Relaxed structures: Sr2MoO4

Biaxial strain was applied to Sr2MoO4 in the (100) plane. Positive strain is tensile. The atoms and the rest of the lattice relaxed, so that the only stress is the imposed one.

Sr2MoO4 (I4/mmm), unstable to distortion according to a learned potential, relaxed in PBEsol:
{"group": "I4/mmm", "cell": {"a": 3.876, "c": 12.81}, "sites": [["Mo", "2a", 0, 0, 0], ["O", "4c", 0, 0.5, 0], ["O", "4e", 0, 0, 0.1637], ["Sr", "4e", 0, 0, 0.351]]}

Sr2MoO4 (I4/mmm), -1.6% biaxial strain in the (100) plane, relaxed in PBEsol:
{"group": "Immm", "cell": {"a": 3.814, "b": 3.912, "c": 12.601}, "sites": [["Mo", "2a", 0, 0, 0], ["O", "2b", 0, 0.5, 0.5], ["O", "2d", 0, 0.5, 0], ["O", "4i", 0, 0, 0.1646], ["Sr", "4i", 0, 0, 0.3517]]}

Sr2MoO4 (I4/mmm), -0.8% biaxial strain in the (100) plane, relaxed in PBEsol:
{"group": "Immm", "cell": {"a": 3.845, "b": 3.893, "c": 12.704}, "sites": [["Mo", "2a", 0, 0, 0], ["O", "2b", 0, 0.5, 0.5], ["O", "2d", 0, 0.5, 0], ["O", "4i", 0, 0, 0.1642], ["Sr", "4i", 0, 0, 0.3513]]}

Sr2MoO4 (I4/mmm), +0.8% biaxial strain in the (100) plane, relaxed in PBEsol:
{"group": "Immm", "cell": {"a": 3.861, "b": 3.907, "c": 12.909}, "sites": [["Mo", "2a", 0, 0, 0], ["O", "2b", 0, 0.5, 0.5], ["O", "2d", 0, 0.5, 0], ["O", "4i", 0, 0, 0.1632], ["Sr", "4i", 0, 0, 0.3508]]}

Sr2MoO4 (I4/mmm), +1.6% biaxial strain in the (100) plane, relaxed in PBEsol:
{"group": "Immm", "cell": {"a": 3.849, "b": 3.938, "c": 13.011}, "sites": [["Mo", "2a", 0, 0, 0], ["O", "2b", 0, 0.5, 0.5], ["O", "2d", 0, 0.5, 0], ["O", "4i", 0, 0, 0.1626], ["Sr", "4i", 0, 0, 0.3508]]}

Sr2MoO4 (I4/mmm), +1.6% biaxial strain in the (100) plane, other dimensions held, relaxed in PBEsol:
{"group": "Immm", "cell": {"a": 3.876, "b": 3.938, "c": 13.011}, "sites": [["Mo", "2a", 0, 0, 0], ["O", "2b", 0, 0.5, 0.5], ["O", "2d", 0, 0.5, 0], ["O", "4i", 0, 0, 0.1625], ["Sr", "4i", 0, 0, 0.351]]}
